Relaxed structures from a DFT study of Cu on Y's site in YOF (R-3m)

They can include metastable forms and reference structures, such as a clean host or a free molecule. Learned potentials proposed many of the starting structures, and made any amorphous part.

A periodic cell (CuF22O22Y21, charge +2, net moment 2 μB), relaxed in DD-RSH-CAM:
66
Lattice="7.5924 -6.5752 0 -7.5924 -2.1917 6.2998 -1.8981 -7.6711 -6.2998" pbc="T T T"
F -0.124 -8.74 -5.508
Y 3.702 -13.1 -4.706
Y 1.862 -9.834 -4.506
O -1.967 -7.645 -4.068
O 1.9 -7.632 -4.025
O 1.96 -14.185 -3.87
O 3.753 -11.046 -3.881
O -0.082 -10.932 -3.923
O -2.686 -7.195 -2.899
O 1.891 -9.803 -2.257
O 5.698 -9.768 -2.337
O 0.014 -6.588 -2.27
O -0.033 -13.192 -2.24
O -1.725 -9.696 -2.225
Y 5.681 -7.617 -1.789
Y -3.968 -11.028 -1.68
Y 0.117 -11.042 -1.704
Y 3.856 -10.747 -1.676
Y -5.837 -7.84 -1.66
Y 1.928 -7.615 -1.741
Y -0.066 -4.416 -1.723
Cu -1.38 -7.778 -1.614
F 2.325 -12.298 -1.192
F -1.95 -11.873 -0.818
F -3.97 -8.883 -0.685
F 3.799 -8.716 -0.688
F 1.888 -5.48 -0.68
F -2.006 -5.29 -0.66
F -0.049 -2.187 -0.663
F -5.775 -12.022 -0.639
F -7.619 -8.812 -0.647
F 0.045 -8.721 -0.593
F -1.947 -14.154 0.642
F 0.155 -11.165 0.551
F -3.828 -11.076 0.747
F 5.655 -7.671 0.694
F -5.781 -7.568 0.674
F -1.924 -7.614 0.663
F -0.006 -4.368 0.702
F 3.735 -4.357 0.729
F -3.923 -4.316 0.728
F 1.959 -7.608 0.775
Y -0.077 -2.273 1.623
Y -1.914 -12.06 1.747
Y -3.774 -8.744 1.681
Y -0.019 -8.691 1.75
Y -1.959 -5.491 1.72
Y 3.75 -8.759 1.773
Y -7.546 -8.719 1.768
Y -5.726 -5.467 1.831
Y 1.878 -5.474 1.789
O -1.869 -9.849 2.218
O 1.804 -9.847 2.323
O -7.634 -6.588 2.346
O -3.836 -6.572 2.297
O -0.04 -6.521 2.312
O -1.895 -3.266 2.365
O -3.787 -8.752 3.966
O -0.053 -8.709 4.025
O -5.749 -5.483 4.029
O -1.986 -5.483 4.025
O -3.907 -2.27 3.983
Y -3.863 -6.585 4.55
Y -0.072 -6.533 4.563
Y -5.799 -3.305 4.566
F -1.961 -7.651 5.626

A periodic cell (CuF22O22Y21, charge +1, net moment 3 μB), relaxed in DD-RSH-CAM:
66
Lattice="7.5924 -6.5752 0 -7.5924 -2.1917 6.2998 -1.8981 -7.6711 -6.2998" pbc="T T T"
F 0.028 -8.852 -5.61
Y 3.667 -13.104 -4.584
Y 1.882 -9.858 -4.532
O -1.903 -7.603 -4.399
O 3.774 -11.006 -3.97
O 1.918 -7.672 -4.011
O -0.115 -10.938 -3.872
O -1.833 -9.037 -2.495
O 1.938 -9.886 -2.329
O 5.704 -9.886 -2.29
O -3.712 -6.651 -2.322
O -0.064 -6.655 -2.337
O 0.07 -13.192 -2.224
Cu -1.885 -7.167 -1.89
Y -3.969 -11.042 -1.656
Y 3.829 -10.978 -1.735
Y -5.613 -7.738 -1.72
Y 1.865 -7.711 -1.719
Y 5.664 -7.677 -1.744
Y 0.01 -4.43 -1.745
Y 0.151 -11.013 -1.645
F -1.911 -11.716 -1.036
F -5.711 -12.076 -0.696
F 1.99 -12.026 -0.689
F 3.757 -8.818 -0.695
F -1.889 -5.509 -0.729
F 1.852 -5.512 -0.713
F -0.017 -2.201 -0.697
F -3.925 -8.979 -0.629
F 0.182 -8.947 -0.587
F -7.594 -8.821 -0.647
F -1.897 -14.066 0.581
F -3.778 -11.111 0.733
F -0.037 -11.134 0.696
F 5.641 -7.753 0.68
F -5.687 -7.64 0.677
F 1.933 -7.63 0.741
F -0.024 -4.385 0.683
F 3.702 -4.36 0.747
F -1.891 -7.658 0.844
F -3.701 -4.369 0.769
Y -0.01 -2.263 1.587
Y -3.75 -8.777 1.724
Y -0.027 -8.751 1.72
Y 3.781 -8.777 1.741
Y -7.454 -8.728 1.699
Y -1.896 -12.077 1.796
Y -5.693 -5.484 1.772
Y -1.902 -5.523 1.794
Y 1.881 -5.495 1.813
O -1.891 -9.897 2.303
O 1.86 -9.878 2.273
O -7.564 -6.623 2.335
O -3.824 -6.592 2.325
O 0.022 -6.551 2.338
O 3.797 -6.575 2.321
O -1.79 -3.252 2.441
O -3.806 -8.8 4.01
O -0.033 -8.754 4.015
O -5.713 -5.486 4.018
O -1.941 -5.544 4.042
O -3.869 -2.228 3.969
Y -5.75 -3.294 4.539
Y -3.837 -6.63 4.56
Y 0.012 -6.584 4.568
F -1.944 -7.7 5.678

A periodic cell (CuF22O22Y21, charge +2), relaxed in HSE06:
66
Lattice="7.5924 -6.5752 0 -7.5924 -2.1917 6.2998 -1.8981 -7.6711 -6.2998" pbc="T T T"
F -0.209 -8.665 -5.35
Y 3.577 -13.026 -4.8
Y -1.92 -10.021 -4.575
Y 1.863 -9.802 -4.519
O -0.002 -10.999 -3.994
O 1.957 -14.169 -3.894
O 3.748 -11.037 -3.907
O -2.15 -7.507 -3.947
O -2.707 -7.213 -2.81
O -1.862 -9.807 -2.297
O 1.876 -9.779 -2.268
O 5.699 -9.777 -2.33
O -0.056 -6.659 -2.276
O -0.052 -13.18 -2.238
Y 0.002 -10.981 -1.758
Y 5.711 -7.624 -1.778
Y -3.825 -10.914 -1.718
Y 3.835 -10.721 -1.667
Cu -1.322 -8.024 -1.651
Y -5.857 -7.827 -1.661
Y 1.939 -7.597 -1.748
Y -0.082 -4.421 -1.704
F 2.437 -12.357 -1.253
F -1.942 -12.014 -0.693
F -3.988 -8.773 -0.669
F 3.829 -8.678 -0.67
F 1.856 -5.49 -0.705
F -2.028 -5.304 -0.676
F -5.824 -11.962 -0.595
F -7.603 -8.84 -0.631
F 0.064 -8.829 -0.586
F -0.013 -2.203 -0.648
F 0.184 -11.187 0.525
F 3.706 -4.34 0.64
F -1.93 -14.281 0.703
F -3.809 -11.021 0.742
F -1.889 -7.64 0.699
F 1.945 -7.624 0.749
F 5.738 -7.598 0.726
F -5.817 -7.522 0.675
F -0.008 -4.401 0.715
F -3.969 -4.306 0.692
Y -1.902 -12.067 1.735
Y -3.726 -8.737 1.678
Y -1.955 -5.497 1.71
Y 3.767 -8.764 1.774
Y -7.485 -8.683 1.751
Y -0.012 -8.698 1.772
Y -5.726 -5.453 1.822
Y 1.865 -5.499 1.787
O -1.841 -9.877 2.229
O -5.665 -9.783 2.27
O 1.825 -9.84 2.336
O -3.834 -6.556 2.274
O -0.04 -6.532 2.321
O -1.923 -3.285 2.294
O -7.637 -6.591 2.37
O -3.765 -8.739 3.963
O -0.036 -8.708 4.039
O -5.75 -5.483 4.022
O -1.975 -5.43 4.02
O -3.862 -2.251 3.973
Y -3.854 -6.544 4.512
Y -0.081 -6.519 4.563
Y -5.768 -3.308 4.564
F -1.971 -7.614 5.586

A periodic cell (CuF22O22Y21, charge -4), relaxed in HSE06:
66
Lattice="7.5924 -6.5752 0 -7.5924 -2.1917 6.2998 -1.8981 -7.6711 -6.2998" pbc="T T T"
F 0.069 -8.833 -5.636
Y -1.899 -9.87 -4.573
Y 1.938 -9.857 -4.565
Y 3.818 -13.178 -4.49
O -1.893 -7.677 -4.319
O 3.824 -10.982 -3.999
O 0.032 -10.942 -3.995
O 1.905 -7.68 -4.03
O 0.029 -13.147 -2.283
O -5.701 -9.87 -2.332
O -1.874 -9.88 -2.324
O 1.928 -9.889 -2.338
O 5.699 -9.843 -2.311
O 0.034 -6.571 -2.291
O -3.887 -6.53 -2.306
Cu -1.507 -7.885 -2.181
O 3.684 -6.647 -2.237
Y 3.845 -11.001 -1.721
Y -3.765 -10.871 -1.749
Y -0.001 -10.941 -1.736
Y -5.653 -7.669 -1.717
Y 1.841 -7.716 -1.732
Y -0.032 -4.415 -1.706
F -5.68 -12.068 -0.7
F -1.884 -12.022 -0.725
F 1.889 -12.004 -0.669
F -7.557 -8.807 -0.673
F 3.76 -8.828 -0.687
F 1.913 -5.444 -0.674
F -0.006 -2.195 -0.675
F -3.992 -8.86 -0.557
F -1.889 -5.27 -0.573
F 0.225 -8.936 -0.521
F -1.866 -14.182 0.626
F -1.888 -7.665 0.631
F 5.614 -7.699 0.631
F -3.782 -11.051 0.694
F -0.034 -11.074 0.717
F -5.782 -7.593 0.699
F 1.97 -7.605 0.693
F -3.856 -4.378 0.735
F 3.826 -4.376 0.706
F 0.079 -4.347 0.718
Y -1.895 -12.101 1.74
Y -7.578 -8.782 1.741
Y 3.781 -8.789 1.718
Y -3.671 -8.689 1.781
Y -0.135 -8.678 1.794
Y -1.903 -5.617 1.779
Y 1.962 -5.454 1.752
Y -5.762 -5.449 1.766
O -1.905 -9.979 2.237
O -3.92 -6.515 2.25
O 0.121 -6.497 2.247
O 1.864 -9.842 2.288
O -7.62 -6.615 2.343
O 3.819 -6.599 2.305
O -1.896 -3.263 2.272
O -5.713 -5.484 4.009
O -1.892 -5.337 4.04
O 0.098 -8.819 4.064
Y -1.904 -9.741 4.485
Y -3.683 -6.638 4.473
Y -0.105 -6.62 4.484
Y -5.664 -3.317 4.551
F -1.898 -7.652 5.699

A periodic cell (CuF22O22Y21, charge -2), relaxed in HSE06:
66
Lattice="7.5924 -6.5752 0 -7.5924 -2.1917 6.2998 -1.8981 -7.6711 -6.2998" pbc="T T T"
F 0.077 -8.828 -5.65
Y -1.885 -9.856 -4.555
Y 1.932 -9.868 -4.564
Y 3.812 -13.169 -4.519
O -1.894 -7.672 -4.321
O 0.036 -10.958 -4
O 3.829 -10.965 -4.014
O 1.921 -7.677 -4.025
O 0.025 -13.145 -2.28
O -5.712 -9.888 -2.33
O -1.887 -9.901 -2.323
O 1.933 -9.878 -2.338
O 5.698 -9.845 -2.309
O 0.053 -6.569 -2.299
O -3.893 -6.528 -2.331
Cu -1.524 -7.883 -2.197
Y -3.769 -10.914 -1.756
Y 1.878 -7.693 -1.751
Y 3.824 -11.018 -1.743
Y 0.008 -10.92 -1.745
Y -5.632 -7.675 -1.737
Y 5.683 -7.672 -1.736
Y -0.037 -4.434 -1.719
F -5.657 -12.072 -0.717
F -1.894 -12.029 -0.721
F -7.585 -8.792 -0.69
F 3.766 -8.796 -0.701
F 1.92 -5.471 -0.676
F -0.013 -2.183 -0.686
F 1.88 -12.012 -0.646
F -3.954 -8.862 -0.606
F 0.199 -8.891 -0.575
F -1.896 -5.303 -0.599
F -1.865 -14.166 0.647
F 5.617 -7.709 0.65
F -3.764 -11.007 0.704
F -0.037 -11.014 0.741
F -5.735 -7.623 0.714
F 1.931 -7.633 0.714
F -3.843 -4.385 0.741
F 0.061 -4.373 0.72
F 3.812 -4.386 0.697
F -1.893 -7.661 0.824
Y -1.894 -12.058 1.749
Y -3.773 -8.75 1.708
Y 3.783 -8.78 1.732
Y -0.03 -8.744 1.72
Y -1.896 -5.501 1.714
Y -7.594 -8.776 1.753
Y -5.724 -5.48 1.762
Y 1.924 -5.479 1.764
O -1.906 -9.865 2.308
O 1.862 -9.861 2.3
O -7.607 -6.589 2.334
O -3.82 -6.565 2.315
O 0.03 -6.558 2.312
O 3.797 -6.601 2.297
O -1.898 -3.289 2.279
O -3.796 -8.765 4.005
O -0.014 -8.756 4.006
O -5.708 -5.477 4.023
O -1.888 -5.483 3.99
Y -3.795 -6.573 4.556
Y 0.013 -6.557 4.564
Y -5.705 -3.282 4.556
F -1.892 -7.659 5.607

A periodic cell (CuF22O22Y21, charge +2), relaxed in DD-RSH-CAM:
66
Lattice="7.5924 -6.5752 0 -7.5924 -2.1917 6.2998 -1.8981 -7.6711 -6.2998" pbc="T T T"
F -0.084 -8.742 -5.494
Y 3.683 -13.097 -4.748
Y -1.935 -9.956 -4.613
Y 1.861 -9.826 -4.515
O -1.957 -7.633 -4.166
O -0.037 -10.981 -3.971
O 1.889 -7.584 -4
O 1.972 -14.18 -3.878
O 3.756 -11.072 -3.876
O -2.508 -7.332 -2.898
O 1.866 -9.784 -2.257
O 5.686 -9.771 -2.32
O -0.044 -13.173 -2.239
O -1.85 -9.717 -2.249
O -0.124 -6.691 -2.226
Cu -1.287 -8.035 -1.869
Y 0.017 -11 -1.751
Y 5.7 -7.617 -1.769
Y -3.852 -10.915 -1.693
Y 3.831 -10.738 -1.653
Y -5.85 -7.824 -1.654
Y 1.955 -7.606 -1.741
Y -0.104 -4.397 -1.681
F 2.38 -12.328 -1.216
F -1.935 -11.961 -0.726
F -0.08 -8.737 -0.728
F 3.785 -8.699 -0.697
F 1.847 -5.5 -0.726
F -0.04 -2.19 -0.651
F -5.756 -12.013 -0.627
F -7.614 -8.809 -0.637
F -4.04 -8.814 -0.618
F -2.026 -5.247 -0.633
F 0.172 -11.114 0.543
F -1.932 -14.188 0.666
F 1.915 -7.642 0.733
F 5.647 -7.646 0.684
F -5.832 -7.519 0.682
F 0.002 -4.379 0.713
F 3.748 -4.381 0.692
F -3.958 -4.294 0.726
F -3.825 -11.039 0.785
F -1.909 -7.629 0.788
Y -7.534 -8.693 1.71
Y -3.745 -8.719 1.698
Y -1.948 -5.495 1.729
Y -1.92 -12.062 1.753
Y 3.76 -8.766 1.786
Y -0.035 -8.69 1.78
Y -5.732 -5.45 1.847
Y 1.88 -5.485 1.782
O -1.861 -9.873 2.248
O 1.811 -9.834 2.347
O -3.85 -6.541 2.312
O -0.018 -6.521 2.325
O -1.896 -3.263 2.332
O -7.643 -6.606 2.386
O -3.774 -8.736 3.981
O -0.043 -8.707 4.034
O -5.763 -5.476 4.046
O -1.96 -5.435 4.023
O -3.876 -2.251 3.99
Y -3.844 -6.534 4.547
Y -0.078 -6.516 4.563
Y -5.767 -3.306 4.582
F -1.951 -7.622 5.624

A periodic cell (CuF22O22Y21), relaxed in DD-RSH-CAM:
66
Lattice="7.5924 -6.5752 0 -7.5924 -2.1917 6.2998 -1.8981 -7.6711 -6.2998" pbc="T T T"
F -0.024 -8.775 -5.618
Y -1.883 -9.94 -4.631
Y 1.925 -9.863 -4.553
Y 3.757 -13.141 -4.491
O 0.025 -10.972 -3.981
O 3.808 -10.936 -4.024
O 1.914 -7.663 -4.017
O -1.766 -7.742 -3.876
O -4.003 -6.468 -2.372
O 0.023 -13.166 -2.292
O 5.7 -9.852 -2.322
O -1.838 -9.758 -2.344
O 1.913 -9.847 -2.271
Cu -1.153 -8.103 -2.276
O -0.062 -6.684 -2.349
Y 1.992 -7.674 -1.753
Y 0.07 -11.028 -1.733
Y 3.826 -11.008 -1.727
Y -3.811 -10.912 -1.73
Y -5.648 -7.693 -1.747
Y 5.698 -7.662 -1.746
Y -0.063 -4.403 -1.73
F -0.138 -8.697 -0.835
F 1.864 -5.531 -0.752
F -5.691 -12.04 -0.675
F -1.869 -12.034 -0.737
F -7.585 -8.785 -0.686
F 3.847 -8.71 -0.662
F -0.023 -2.218 -0.698
F 1.858 -12.027 -0.633
F -3.965 -8.872 -0.618
F -1.887 -5.276 -0.597
F 1.829 -7.724 0.632
F -1.891 -14.325 0.725
F -3.762 -11.002 0.696
F -0.021 -10.903 0.672
F -5.723 -7.634 0.707
F 5.812 -7.613 0.746
F -3.839 -4.357 0.725
F 0.081 -4.378 0.703
F 3.783 -4.4 0.701
F -1.896 -7.658 0.901
Y 3.787 -8.798 1.739
Y -7.522 -8.735 1.657
Y -3.758 -8.741 1.693
Y -1.908 -5.5 1.726
Y 1.91 -5.502 1.75
Y -1.909 -12.042 1.75
Y -0.035 -8.743 1.756
Y -5.704 -5.462 1.764
O 3.767 -6.636 2.248
O -1.899 -9.878 2.313
O 1.872 -9.857 2.309
O -7.595 -6.598 2.312
O 0.023 -6.552 2.325
O -3.827 -6.548 2.316
O -1.857 -3.281 2.299
O -3.777 -8.754 3.988
O -0.011 -8.756 4.007
O -5.722 -5.479 4.026
O -1.905 -5.461 4.01
O -3.803 -2.233 3.969
Y -5.702 -3.292 4.545
Y -3.796 -6.558 4.557
Y -0.012 -6.566 4.556
F -1.91 -7.656 5.593

A periodic cell (CuF22O22Y21, charge -4), relaxed in DD-RSH-CAM:
66
Lattice="7.5924 -6.5752 0 -7.5924 -2.1917 6.2998 -1.8981 -7.6711 -6.2998" pbc="T T T"
F 0.071 -8.836 -5.633
Y -1.895 -9.877 -4.577
Y 1.943 -9.859 -4.575
Y 3.813 -13.178 -4.484
O -1.89 -7.677 -4.279
O 3.833 -10.979 -4.005
O 0.045 -10.95 -4.002
O 1.916 -7.68 -4.042
O 0.03 -13.158 -2.289
O -5.701 -9.876 -2.341
O -1.865 -9.923 -2.341
O 1.925 -9.88 -2.346
O 5.699 -9.838 -2.316
O 0.073 -6.555 -2.302
O -3.938 -6.503 -2.308
O 3.688 -6.651 -2.237
Cu -1.516 -7.883 -2.094
Y -3.76 -10.879 -1.752
Y 0.005 -10.963 -1.741
Y 3.833 -10.985 -1.724
Y -5.67 -7.672 -1.719
Y 1.851 -7.711 -1.731
Y -0.022 -4.408 -1.709
F -5.683 -12.068 -0.695
F -1.884 -12.023 -0.73
F 1.872 -11.982 -0.655
F -7.542 -8.821 -0.661
F 3.746 -8.835 -0.688
F 1.915 -5.441 -0.666
F 0.005 -2.198 -0.664
F -1.888 -5.239 -0.56
F -4.016 -8.874 -0.546
F 0.198 -8.926 -0.54
F -1.858 -14.18 0.619
F 5.615 -7.701 0.618
F -3.771 -11.06 0.686
F -0.041 -11.086 0.714
F -1.893 -7.661 0.653
F -5.799 -7.576 0.691
F 1.97 -7.605 0.68
F -3.867 -4.374 0.735
F 3.834 -4.385 0.712
F 0.092 -4.346 0.717
Y -1.891 -12.1 1.733
Y -7.573 -8.774 1.742
Y 3.783 -8.794 1.709
Y 1.966 -5.457 1.738
Y -3.669 -8.694 1.786
Y -0.133 -8.678 1.799
Y -1.905 -5.614 1.781
Y -5.763 -5.445 1.753
O -1.9 -9.972 2.235
O -3.918 -6.52 2.249
O 0.118 -6.499 2.244
O 1.855 -9.837 2.284
O -7.621 -6.609 2.345
O 3.816 -6.614 2.295
O -1.896 -3.265 2.265
O -5.714 -5.479 4.002
O -1.899 -5.334 4.036
O 0.106 -8.819 4.069
Y -1.896 -9.736 4.484
Y -3.678 -6.642 4.471
Y -0.118 -6.622 4.485
Y -5.657 -3.322 4.554
F -1.895 -7.648 5.715

A periodic cell (CuF22O22Y21, charge -2), relaxed in DD-RSH-CAM:
66
Lattice="7.5924 -6.5752 0 -7.5924 -2.1917 6.2998 -1.8981 -7.6711 -6.2998" pbc="T T T"
F 0.082 -8.832 -5.654
Y -1.884 -9.862 -4.558
Y 1.937 -9.872 -4.57
Y 3.814 -13.172 -4.512
O -1.888 -7.676 -4.289
O 0.045 -10.962 -4.007
O 3.834 -10.964 -4.022
O 1.923 -7.681 -4.034
O 0.028 -13.155 -2.281
O -1.877 -9.942 -2.342
O 1.932 -9.873 -2.344
O 5.698 -9.841 -2.313
O 0.092 -6.557 -2.315
O -3.938 -6.503 -2.337
Cu -1.537 -7.877 -2.118
Y -3.763 -10.921 -1.763
Y 0.011 -10.935 -1.752
Y 1.89 -7.688 -1.755
Y 3.816 -11.005 -1.749
Y -5.64 -7.679 -1.743
Y 5.688 -7.673 -1.74
Y -0.031 -4.434 -1.727
F -5.653 -12.077 -0.718
F -1.893 -12.04 -0.727
F -7.584 -8.799 -0.69
F 3.762 -8.795 -0.706
F 1.93 -5.465 -0.674
F -0.012 -2.18 -0.683
F 1.867 -11.994 -0.635
F -3.986 -8.882 -0.594
F 0.189 -8.891 -0.588
F -1.896 -5.264 -0.584
F -1.857 -14.165 0.638
F 5.616 -7.714 0.641
F -3.756 -11.014 0.702
F -0.044 -11.015 0.747
F -5.744 -7.615 0.714
F 1.928 -7.634 0.71
F -3.851 -4.377 0.749
F 0.07 -4.374 0.72
F 3.822 -4.391 0.694
F -1.897 -7.656 0.87
Y -1.891 -12.057 1.746
Y -3.775 -8.753 1.713
Y 3.784 -8.781 1.731
Y -0.028 -8.747 1.723
Y -1.9 -5.495 1.72
Y -7.593 -8.768 1.752
Y -5.725 -5.475 1.757
Y 1.925 -5.482 1.757
O -1.906 -9.865 2.307
O 1.856 -9.857 2.298
O -7.606 -6.584 2.33
O -3.83 -6.563 2.317
O 0.035 -6.556 2.311
O 3.796 -6.609 2.286
O -1.899 -3.29 2.275
O -3.793 -8.764 4.004
O -0.013 -8.756 4.005
O -5.709 -5.474 4.025
O -1.888 -5.486 3.988
O -3.815 -2.222 3.965
Y -3.795 -6.57 4.554
Y 0.01 -6.559 4.564
Y -5.703 -3.286 4.552
F -1.889 -7.658 5.607
